Relaxed structures: Zr2Ti2VN5

Films of Zr2Ti2VN5 with (110) faces were cut to different thicknesses. Each has the bulk's composition, and bare surfaces. The in-plane lattice was held at the bulk's, and all atoms relaxed.

Zr2Ti2VN5 (I4mm), relaxed in PBEsol:
{"group": "I4mm", "cell": {"a": 3.077, "c": 21.743}, "sites": [["N", "2a", 0, 0, 0.0983], ["N", "2a", 0, 0, 0.3015], ["N", "2a", 0, 0, 0.4965], ["N", "2a", 0, 0, 0.7007], ["N", "2a", 0, 0, 0.9029], ["Ti", "2a", 0, 0, 0.2], ["Ti", "2a", 0, 0, 0.994], ["V", "2a", 0, 0, 0.4042], ["Zr", "2a", 0, 0, 0.599], ["Zr", "2a", 0, 0, 0.8029]]}

The (110) surface of Zr2Ti2VN5 (I4mm), 4.4 Å film, relaxed in r2SCAN:
20
Lattice="11.1932 0.0072 0 -0.8594 4.2941 0 0 0 15.1759" pbc="T T F"
N 1.655 2.564 6.4
N 0.08 0.016 6.48
N 8.626 1.726 6.541
Zr 3.792 2.992 6.469
N 6.023 3.438 6.461
Zr 8.227 3.88 6.485
N 4.287 0.858 6.588
Ti -0.29 2.175 6.639
V 2.049 0.41 6.737
Ti 6.455 1.292 6.663
V 1.619 2.557 8.439
Ti 0.14 0.028 8.537
Ti 6.026 3.439 8.513
N 3.858 3.005 8.588
N 8.196 3.874 8.635
Zr 4.222 0.845 8.706
N 6.452 1.291 8.714
Zr 8.657 1.733 8.69
N -0.35 2.163 8.696
N 2.085 0.417 8.776

The (110) surface of Zr2Ti2VN5 (I4mm), 4.4 Å film, relaxed in PBEsol:
20
Lattice="11.0873 0 0 -0.8541 4.2672 0 0 0 15.1759" pbc="T T F"
N 0.097 0.019 6.495
N 8.545 1.71 6.508
N 1.63 2.545 6.466
Zr 3.767 2.973 6.479
N 5.965 3.413 6.459
Zr 8.147 3.85 6.506
N 4.236 0.848 6.575
Ti -0.328 2.153 6.638
V 2.05 0.41 6.727
Ti 6.396 1.28 6.668
V 1.623 2.544 8.449
Ti 0.099 0.02 8.538
Ti 5.969 3.414 8.508
N 3.809 2.981 8.601
N 2.057 0.412 8.71
Zr 4.194 0.84 8.697
N 6.392 1.279 8.717
Zr 8.574 1.716 8.67
N -0.33 2.153 8.681
N 8.118 3.844 8.668

The (110) surface of Zr2Ti2VN5 (I4mm), 6.5 Å film, relaxed in r2SCAN:
30
Lattice="11.1932 0.0072 0 -0.8594 4.2941 0 0 0 17.3519" pbc="T T F"
N 4.274 0.855 6.383
N 8.633 1.728 6.355
N 0.093 0.019 6.508
N 1.647 2.563 6.506
Zr 3.778 2.989 6.529
N 6.029 3.44 6.49
Zr 8.236 3.881 6.514
Ti 6.461 1.293 6.679
Ti -0.283 2.176 6.709
V 2.036 0.408 6.795
Ti 0.087 0.017 8.676
N 2.109 0.422 8.676
Zr 4.296 0.86 8.676
N 6.439 1.289 8.676
Zr 8.592 1.72 8.676
N -0.384 2.156 8.676
V 1.657 2.565 8.676
N 3.837 3.001 8.676
Ti 6.033 3.441 8.676
N 8.239 3.882 8.676
V 2.036 0.408 10.557
Ti -0.283 2.176 10.643
Ti 6.461 1.293 10.673
N 0.093 0.019 10.844
N 1.647 2.563 10.846
Zr 3.778 2.989 10.822
Zr 8.236 3.881 10.838
N 6.029 3.44 10.862
N 4.274 0.855 10.969
N 8.633 1.728 10.997

The (110) surface of Zr2Ti2VN5 (I4mm), 6.5 Å film, relaxed in PBEsol:
30
Lattice="11.0873 0 0 -0.8541 4.2672 0 0 0 17.3519" pbc="T T F"
N 4.225 0.846 6.388
N 8.549 1.711 6.363
N 0.102 0.021 6.516
N 1.626 2.545 6.525
Zr 3.751 2.97 6.548
N 5.97 3.414 6.49
Zr 8.152 3.851 6.532
Ti 6.397 1.28 6.687
Ti -0.303 2.159 6.717
V 2.035 0.407 6.804
Ti 0.073 0.015 8.676
N 2.079 0.416 8.676
Zr 4.248 0.85 8.676
N 6.382 1.277 8.676
Zr 8.525 1.706 8.676
N -0.366 2.146 8.676
V 1.649 2.549 8.676
N 3.797 2.979 8.676
Ti 5.97 3.414 8.676
N 8.151 3.851 8.676
V 2.035 0.407 10.548
Ti -0.303 2.159 10.635
Ti 6.397 1.28 10.665
N 0.102 0.021 10.836
N 1.626 2.545 10.827
Zr 3.751 2.97 10.803
Zr 8.152 3.851 10.819
N 5.97 3.414 10.861
N 4.225 0.846 10.964
N 8.549 1.711 10.989

The (110) surface of Zr2Ti2VN5 (I4mm), 8.7 Å film, relaxed in r2SCAN:
40
Lattice="11.1932 0.0072 0 -0.8594 4.2941 0 0 0 19.5278" pbc="T T F"
N 4.347 0.87 6.404
N 8.619 1.725 6.389
N 1.653 2.564 6.41
Zr 3.781 2.99 6.488
N 6.025 3.439 6.51
Zr 8.234 3.881 6.491
N 0.089 0.018 6.555
Ti 6.426 1.286 6.68
Ti -0.258 2.181 6.696
V 2.053 0.411 6.761
N 6.409 1.283 8.635
V 1.645 2.562 8.554
N 3.844 3.002 8.591
N 8.232 3.881 8.58
Ti 0.15 0.03 8.717
Zr 4.196 0.84 8.68
Zr 8.607 1.723 8.697
N -0.38 2.157 8.684
Ti 6.05 3.444 8.748
N 2.087 0.418 8.779
N 1.657 2.565 10.749
N 0.05 0.01 10.844
Ti 6.48 1.297 10.78
Ti -0.28 2.177 10.811
Zr 3.767 2.987 10.848
Zr 8.177 3.87 10.831
N 4.274 0.855 10.937
N 8.662 1.734 10.948
N 5.98 3.43 10.893
V 2.075 0.415 10.974
Ti 0.172 0.034 12.831
V 1.623 2.558 12.767
Ti 5.996 3.433 12.848
Zr 4.211 0.843 13.04
N 6.455 1.292 13.018
Zr 8.664 1.734 13.037
N -0.34 2.165 12.973
N 2.083 0.417 13.118
N 3.917 3.017 13.124
N 8.189 3.872 13.138

The (110) surface of Zr2Ti2VN5 (I4mm), 8.7 Å film, relaxed in PBEsol:
40
Lattice="11.0873 0 0 -0.8541 4.2672 0 0 0 19.5278" pbc="T T F"
N 4.262 0.853 6.414
N 8.545 1.71 6.393
N 1.631 2.545 6.508
Zr 3.757 2.971 6.515
N 5.964 3.413 6.524
Zr 8.15 3.85 6.512
N 0.101 0.02 6.579
Ti 6.373 1.275 6.693
Ti -0.293 2.16 6.721
V 2.049 0.41 6.797
V 1.631 2.546 8.618
N 3.801 2.98 8.603
N 8.139 3.848 8.594
Ti 0.12 0.024 8.735
Zr 4.189 0.839 8.691
N 6.369 1.275 8.654
Zr 8.537 1.709 8.697
N -0.363 2.146 8.695
Ti 5.979 3.416 8.747
N 2.071 0.414 8.766
N 0.064 0.013 10.833
Ti 6.406 1.282 10.78
Ti -0.307 2.158 10.793
N 1.644 2.548 10.762
Zr 3.762 2.972 10.837
Zr 8.11 3.842 10.831
V 2.059 0.412 10.91
N 4.228 0.846 10.925
N 8.566 1.715 10.933
N 5.942 3.408 10.874
V 1.622 2.544 12.731
Ti 0.134 0.027 12.806
Ti 5.945 3.409 12.835
N -0.326 2.154 12.949
N 2.058 0.412 13.02
Zr 4.184 0.837 13.012
N 6.391 1.279 13.004
Zr 8.577 1.717 13.015
N 3.835 2.987 13.114
N 8.118 3.844 13.134
